Computed properties of GeSiS2Se2 (P1)

GeSiS2Se2 was built from GeSiS2Se2 (C2; itself made from GeSe2 by substitution) by rearranging the S and Se atoms into a pattern of space group P1.

Method
LDA: plane-wave DFT (GPAW), gave the structure
PET-OMAD-S: machine-learned potential, relaxed for itself
PBE: plane-wave DFT (VASP), at the LDA geometry

Computing times, on virtual CPUs of a shared server
Method | k-points | One run
LDA (GPAW) | 4×4×3 | 97 s on 2 CPUs
PBE (VASP) | 4×4×3 | not given
PET-OMAD-S | n/a | under 1 s on 1 CPU
One run is the wall time to compute the 12-atom cell from scratch, at fixed geometry with those k-points, plus any analysis of its bands, orbitals and charges, which differs between methods.

The formation energy's elemental references include the S8 molecule.

Structure
The crystal is triclinic (P1). Its primitive cell in fractional coordinates:
a, b, c = 5.961, 6.038, 7.785 Å; α, β, γ = 90.67°, 89.44°, 99.03°
Si 0.4997 0.5025 0.4944
Si 0.9926 0.0067 0.9951
S 0.1081 0.3593 0.9969
S 0.6368 0.8889 0.0002
S 0.6123 0.3812 0.2557
S 0.1204 0.8837 0.7626
Se 0.6274 0.8771 0.4941
Se 0.1224 0.3721 0.5041
Se 0.1219 0.8844 0.2444
Se 0.6226 0.3952 0.7512
Ge 0.4952 0.0054 0.7574
Ge 0.9882 0.4958 0.2438

Stability
At 0 K, PET-OMAD-S finds no imaginary vibration in a supercell of 48 atoms.

Properties
Property | LDA | PET-OMAD-S | PBE
Band gap (eV) | 1.45 | n/a | 1.60
Formation energy (eV/atom) | −0.433 | −0.405 | n/a
Volume per atom (Å³) | 23.06 | 24.42 | n/a
Bulk modulus (GPa) | n/a | 22 | n/a
Harmonic-mean electron mass (m_e) | 0.510 | n/a | 0.526

In LDA the gap is nearly direct in this ordered cell; the valence edge is mainly Se p and S p; the conduction edge is mainly Ge s, S p and Se p.